Zr3MoC4 (C2/m)

The starting structure is that of HfNbC2 (R-3m), with Hf replaced by Zr and Nb replaced by equal parts of Zr and Mo in one ordered arrangement.

Method
We optimised the atoms and lattice with plane-wave PBEsol in GPAW, keeping the symmetry. For comparison we relaxed it with the machine-learned potential PET-OMAD-S.

Computing times, on virtual CPUs of a shared server
Method | k-points | One run
PBEsol (GPAW) | 12×12×7 | 3.5 min on 8 CPUs
r2SCAN+rVV10 (VASP) | 12×12×7 | not given
PET-OMAD-S | n/a | under 1 s on 1 CPU
One run is the wall time to compute the 8-atom cell from scratch, at fixed geometry with those k-points, plus any analysis of its bands, orbitals and charges, which differs between methods.

The density of states is a broadened average over interpolated bands, and can be 20% or more from the value at the Fermi level itself. The formation energy's elemental references include diamond-cubic C.

Structure
data_Zr3MoC4
_symmetry_space_group_name_H-M 'C2/m'
_symmetry_Int_Tables_number 12
_cell_length_a 10.721
_cell_length_b 3.229
_cell_length_c 5.586
_cell_angle_alpha 90
_cell_angle_beta 100.04
_cell_angle_gamma 90
loop_
_atom_site_label
_atom_site_fract_x
_atom_site_fract_y
_atom_site_fract_z
C1 0.8807 0 0.1181
C2 0.6221 0 0.3648
Zr1 0.2527 0 0.2485
Zr2 0 0 0.5
Mo1 0 0.5 0

Properties
Formation energy (eV/atom): PBEsol gives −0.716, PET-OMAD-S gives −0.726
Volume per atom (Å³): PBEsol gives 11.90, PET-OMAD-S gives 11.93
Bulk modulus (GPa): PET-OMAD-S gives 237
Density of states at E_F (states/eV per atom): PBEsol gives 0.35

It has no band gap in PBEsol, and the states at the Fermi level are mainly Mo d and Zr d.

Stability
At 0 K, PET-OMAD-S finds no imaginary vibration in a supercell of 64 atoms.